Relaxed structures: Bi3Sb3Te4Se2

One point defect at a time was put into Bi3Sb3Te4Se2: Sb vacancy (site 1 of 3); Sb interstitial. The perfect cell has 36 atoms. Its lattice was held, and the atoms relaxed.

Bi3Sb3Te4Se2 (P3m1), relaxed in PBE+D3(BJ) (VASP):
{"group": "P3m1", "cell": {"a": 4.294, "c": 23.117}, "sites": [["Bi", "1a", 0, 0, 0.4803], ["Bi", "1b", "1/3", "2/3", 0.293], ["Bi", "1c", "2/3", "1/3", 0.1136], ["Sb", "1a", 0, 0, 0.7056], ["Sb", "1b", "1/3", "2/3", 0.5522], ["Sb", "1c", "2/3", "1/3", 0.8735], ["Se", "1a", 0, 0, 0.9356], ["Se", "1c", "2/3", "1/3", 0.6431], ["Te", "1a", 0, 0, 0.205], ["Te", "1b", "1/3", "2/3", 0.0367], ["Te", "1b", "1/3", "2/3", 0.7897], ["Te", "1c", "2/3", "1/3", 0.3717]]}

A neutral Sb vacancy (site 1 of 3) in Bi3Sb3Te4Se2 (P3m1), 36-atom cell, relaxed in PBE+D3(BJ) (VASP):
{"group": "P31m", "cell": {"a": 7.438, "c": 23.117}, "sites": [["Bi", "1a", 0, 0, 0.5141], ["Bi", "2b", "1/3", "2/3", 0.5184], ["Bi", "3c", 0, 0.3338, 0.7072], ["Bi", "3c", 0, 0.6658, 0.8887], ["Sb", "2b", "1/3", "2/3", 0.2934], ["Sb", "3c", 0, 0.341, 0.4453], ["Sb", "3c", 0, 0.661, 0.129], ["Se", "1a", 0, 0, 0.0666], ["Se", "2b", "1/3", "2/3", 0.0637], ["Se", "3c", 0, 0.6371, 0.3572], ["Te", "1a", 0, 0, 0.7941], ["Te", "2b", "1/3", "2/3", 0.7948], ["Te", "3c", 0, 0.3271, 0.2098], ["Te", "3c", 0, 0.3333, 0.9655], ["Te", "3c", 0, 0.6702, 0.6273]]}

A neutral Sb interstitial in Bi3Sb3Te4Se2 (P3m1), 36-atom cell, relaxed in PBE+D3(BJ) (VASP):
37
Lattice="6.4414 3.719 0 0 -7.4379 0 0 0 -23.1168" pbc="T T T"
Te 2.178 -6.136 -22.328
Te 0.029 -2.406 -22.343
Te 4.304 -2.404 -22.302
Bi 0.04 -4.904 -20.586
Bi 4.329 -4.91 -20.58
Bi 2.168 -1.184 -20.579
Te 0.051 -7.399 -18.519
Te 2.216 -3.693 -18.493
Te 4.355 0.016 -18.488
Bi 0.074 -2.47 -16.553
Bi 2.221 1.247 -16.555
Bi 4.399 -2.492 -16.513
Te 2.252 -1.261 -14.757
Te 0.103 -4.933 -14.717
Te 4.366 2.437 -14.719
Bi 0.166 -0.083 -12.515
Bi 2.374 -3.704 -12.361
Bi 4.413 -0.168 -12.364
Sb 0.121 -2.6 -10.776
Sb 2.31 1.207 -10.792
Sb 4.558 -2.611 -10.672
Sb 0.566 -0.307 -8.927
Se 2.822 -1.612 -8.296
Se 4.053 -5.018 -8.108
Se 6.4 -0.988 -8.008
Sb 2.135 -3.676 -6.581
Sb 4.301 0.192 -6.602
Sb 6.319 -3.378 -6.26
Te 6.422 1.428 -4.716
Te 2.136 -6.103 -4.616
Te 4.067 -2.28 -4.545
Sb 4.24 -4.813 -2.76
Sb 6.351 -1.14 -2.772
Sb 2.077 -1.157 -2.693
Se 6.356 -3.483 -1.361
Se 4.258 0.142 -1.358
Se 2.121 -3.653 -1.345
